Relaxed structures: Na2LiRh3O6

Films of Na2LiRh3O6 with (010) faces were cut to different thicknesses. Each has the bulk's composition, and bare surfaces. Indices refer to the conventional cell of the ordered crystal (C2/m). On the hexagonal axes of the simpler crystal in which Li and Na aren't told apart, (010) is of the type {11-20}. The in-plane lattice was held at the bulk's, and all atoms relaxed.

Na2LiRh3O6 (C2/m), relaxed in r2SCAN:
{"group": "C2/m", "cell": {"a": 5.364, "b": 9.284, "c": 5.301, "beta": 109.79}, "sites": [["Li", "2a", 0, 0, 0], ["Na", "4g", 0, 0.3332, 0], ["O", "4i", 0.2307, 0, 0.7075], ["O", "8j", 0.2397, 0.3362, 0.7097], ["Rh", "2d", 0, 0.5, 0.5], ["Rh", "4h", 0, 0.1671, 0.5]]}

Na2LiRh3O6 (C2/m), relaxed in r2SCAN+D3(BJ)-ATM:
{"group": "C2/m", "cell": {"a": 5.353, "b": 9.264, "c": 5.273, "beta": 109.86}, "sites": [["Li", "2a", 0, 0, 0], ["Na", "4g", 0, 0.3332, 0], ["O", "4i", 0.2309, 0, 0.7086], ["O", "8j", 0.2403, 0.3363, 0.711], ["Rh", "2d", 0, 0.5, 0.5], ["Rh", "4h", 0, 0.1672, 0.5]]}

The (010) surface of Na2LiRh3O6 (C2/m), 4.7 Å film, relaxed in r2SCAN:
12
Lattice="5.3012 0.0063 0 -1.8226 5.0448 0 0 0 16.1424" pbc="T T F"
Na 0 0 6.337
O 3.278 1.29 6.694
Rh 1.739 2.526 6.674
O 0.201 3.762 6.694
Rh 2.651 0.003 8.071
O 0.968 1.203 8.071
Li -0.911 2.522 8.071
O 2.511 3.849 8.071
O 3.278 1.29 9.449
O 0.201 3.762 9.449
Rh 1.739 2.526 9.468
Na 0 0 9.805

The (010) surface of Na2LiRh3O6 (C2/m), 4.7 Å film, relaxed in PBE:
12
Lattice="5.3554 0.0011 0 -1.8463 5.1097 0 0 0 16.1424" pbc="T T F"
Na 0 0 6.295
O 3.286 1.31 6.675
Rh 1.755 2.555 6.664
O 0.223 3.801 6.675
Rh 2.678 0.001 8.071
O 0.989 1.209 8.071
Li -0.923 2.555 8.071
O 2.52 3.902 8.071
O 3.286 1.31 9.468
Rh 1.755 2.555 9.479
O 0.223 3.801 9.468
Na 0 0 9.847

The (010) surface of Na2LiRh3O6 (C2/m), 4.7 Å film, relaxed in r2SCAN+D3(BJ)-ATM:
12
Lattice="5.2735 0.0002 0 -1.8189 5.0343 0 0 0 16.1424" pbc="T T F"
Na 0 0 6.335
O 3.266 1.283 6.693
Rh 1.727 2.517 6.673
O 0.189 3.751 6.693
Rh 2.637 0 8.071
O 0.955 1.198 8.071
Li -0.909 2.517 8.071
O 2.499 3.837 8.071
O 3.266 1.283 9.449
O 0.189 3.751 9.449
Rh 1.727 2.517 9.469
Na 0 0 9.808

The (010) surface of Na2LiRh3O6 (C2/m), 9.4 Å film, relaxed in r2SCAN:
24
Lattice="5.3012 0.0063 0 -1.8226 5.0448 0 0 0 20.8458" pbc="T T F"
Na 0 0 6.429
Rh 1.739 2.526 6.626
O 3.346 1.284 6.706
O 0.133 3.767 6.706
Li -0.911 2.522 7.799
Rh 2.651 0.003 8.081
O 1.105 1.323 8.083
O 2.373 3.728 8.083
Na 0 0 9.661
O 3.314 1.208 9.655
Rh 1.739 2.526 9.661
O 0.165 3.843 9.655
Rh 2.651 0.003 11.185
O 1.076 1.321 11.19
Na -0.911 2.522 11.185
O 2.402 3.73 11.19
O 3.285 1.206 12.763
Rh 1.739 2.526 12.765
O 0.194 3.845 12.763
Li 0 0 13.047
O 1.044 1.245 14.14
O 2.434 3.806 14.14
Rh 2.651 0.003 14.22
Na -0.911 2.522 14.417

The (010) surface of Na2LiRh3O6 (C2/m), 9.4 Å film, relaxed in PBE:
24
Lattice="5.3554 0.0011 0 -1.8463 5.1097 0 0 0 20.8458" pbc="T T F"
Na 0 0 6.352
Rh 1.755 2.555 6.568
O 3.349 1.297 6.671
O 0.161 3.814 6.671
Li -0.923 2.555 7.707
Rh 2.678 0.001 8.05
O 1.127 1.33 8.073
O 2.382 3.781 8.073
O 3.323 1.209 9.645
Rh 1.755 2.555 9.645
O 0.187 3.902 9.645
Na 0 0 9.664
Rh 2.678 0.001 11.201
O 1.11 1.347 11.2
Na -0.923 2.555 11.182
O 2.399 3.764 11.2
O 3.305 1.226 12.773
Rh 1.755 2.555 12.796
O 0.204 3.885 12.773
Li 0 0 13.139
O 1.084 1.259 14.175
O 2.425 3.852 14.175
Rh 2.678 0.001 14.277
Na -0.923 2.555 14.493

The (010) surface of Na2LiRh3O6 (C2/m), 9.4 Å film, relaxed in r2SCAN+D3(BJ)-ATM:
24
Lattice="5.2735 0.0002 0 -1.8189 5.0343 0 0 0 20.8458" pbc="T T F"
Na 0 0 6.436
Rh 1.727 2.517 6.629
O 3.332 1.278 6.711
O 0.122 3.756 6.711
Li -0.909 2.517 7.828
Rh 2.637 0 8.084
O 1.092 1.318 8.087
O 2.363 3.717 8.087
Na 0 0 9.661
O 3.302 1.204 9.655
Rh 1.727 2.517 9.662
O 0.153 3.83 9.655
Rh 2.637 0 11.184
O 1.063 1.313 11.191
Na -0.909 2.517 11.185
O 2.392 3.722 11.191
O 3.272 1.199 12.759
Rh 1.727 2.517 12.762
O 0.182 3.835 12.759
Li 0 0 13.017
O 1.032 1.239 14.135
O 2.423 3.795 14.135
Rh 2.637 0 14.217
Na -0.909 2.517 14.41

The (010) surface of Na2LiRh3O6 (C2/m), 14.1 Å film, relaxed in r2SCAN:
36
Lattice="5.3012 0.0063 0 -1.8226 5.0448 0 0 0 25.5492" pbc="T T F"
Na 0 0 6.462
O 3.347 1.287 6.741
Rh 1.739 2.526 6.656
O 0.132 3.765 6.741
Li -0.911 2.522 7.861
Rh 2.651 0.003 8.113
O 1.108 1.327 8.121
O 2.37 3.724 8.121
Na 0 0 9.675
O 3.325 1.217 9.672
Rh 1.739 2.526 9.687
O 0.153 3.834 9.672
Rh 2.651 0.003 11.219
O 1.076 1.324 11.243
Na -0.911 2.522 11.211
O 2.402 3.727 11.243
Li 0 0 12.775
O 3.336 1.174 12.775
Rh 1.739 2.526 12.775
O 0.142 3.877 12.775
Rh 2.651 0.003 14.33
O 1.076 1.324 14.307
Na -0.911 2.522 14.338
O 2.402 3.727 14.307
Na 0 0 15.874
O 3.325 1.217 15.877
Rh 1.739 2.526 15.862
O 0.153 3.834 15.877
Rh 2.651 0.003 17.436
O 1.108 1.327 17.428
O 2.37 3.724 17.428
Li -0.911 2.522 17.688
O 3.347 1.287 18.808
O 0.132 3.765 18.808
Rh 1.739 2.526 18.893
Na 0 0 19.087

The (010) surface of Na2LiRh3O6 (C2/m), 14.1 Å film, relaxed in PBE:
36
Lattice="5.3554 0.0011 0 -1.8463 5.1097 0 0 0 25.5492" pbc="T T F"
Na 0 0 6.352
Rh 1.755 2.555 6.567
O 3.35 1.3 6.678
O 0.16 3.811 6.678
Li -0.923 2.555 7.742
Rh 2.678 0.001 8.051
O 1.128 1.334 8.082
O 2.381 3.777 8.082
Na 0 0 9.64
O 3.334 1.217 9.633
Rh 1.755 2.555 9.642
O 0.175 3.894 9.633
Rh 2.678 0.001 11.201
O 1.105 1.345 11.223
Na -0.923 2.555 11.183
O 2.405 3.765 11.223
Li 0 0 12.775
O 3.352 1.181 12.775
Rh 1.755 2.555 12.775
O 0.157 3.93 12.775
Rh 2.678 0.001 14.348
O 1.105 1.345 14.326
O 2.405 3.765 14.326
Na -0.923 2.555 14.366
Na 0 0 15.909
O 3.334 1.217 15.916
Rh 1.755 2.555 15.907
O 0.175 3.894 15.916
Rh 2.678 0.001 17.499
O 1.128 1.334 17.467
O 2.381 3.777 17.467
Li -0.923 2.555 17.807
O 3.35 1.3 18.872
O 0.16 3.811 18.872
Rh 1.755 2.555 18.982
Na 0 0 19.197

The (010) surface of Na2LiRh3O6 (C2/m), 14.1 Å film, relaxed in r2SCAN+D3(BJ)-ATM:
36
Lattice="5.2735 0.0002 0 -1.8189 5.0343 0 0 0 25.5492" pbc="T T F"
Na 0 0 6.474
Rh 1.727 2.517 6.663
O 3.333 1.281 6.751
O 0.121 3.754 6.751
Li -0.909 2.517 7.896
Rh 2.637 0 8.12
O 1.095 1.322 8.129
O 2.36 3.713 8.129
Na 0 0 9.683
O 3.313 1.214 9.676
Rh 1.727 2.517 9.692
O 0.141 3.821 9.676
Rh 2.637 0 11.221
O 1.063 1.317 11.246
Na -0.909 2.517 11.217
O 2.391 3.718 11.246
Li 0 0 12.775
O 3.323 1.168 12.775
Rh 1.727 2.517 12.775
O 0.132 3.867 12.775
Rh 2.637 0 14.328
O 1.063 1.317 14.303
Na -0.909 2.517 14.332
O 2.391 3.718 14.303
Na 0 0 15.866
O 3.313 1.214 15.873
Rh 1.727 2.517 15.857
O 0.141 3.821 15.873
Rh 2.637 0 17.429
O 1.095 1.322 17.42
O 2.36 3.713 17.42
Li -0.909 2.517 17.654
O 3.333 1.281 18.798
O 0.121 3.754 18.798
Rh 1.727 2.517 18.887
Na 0 0 19.075
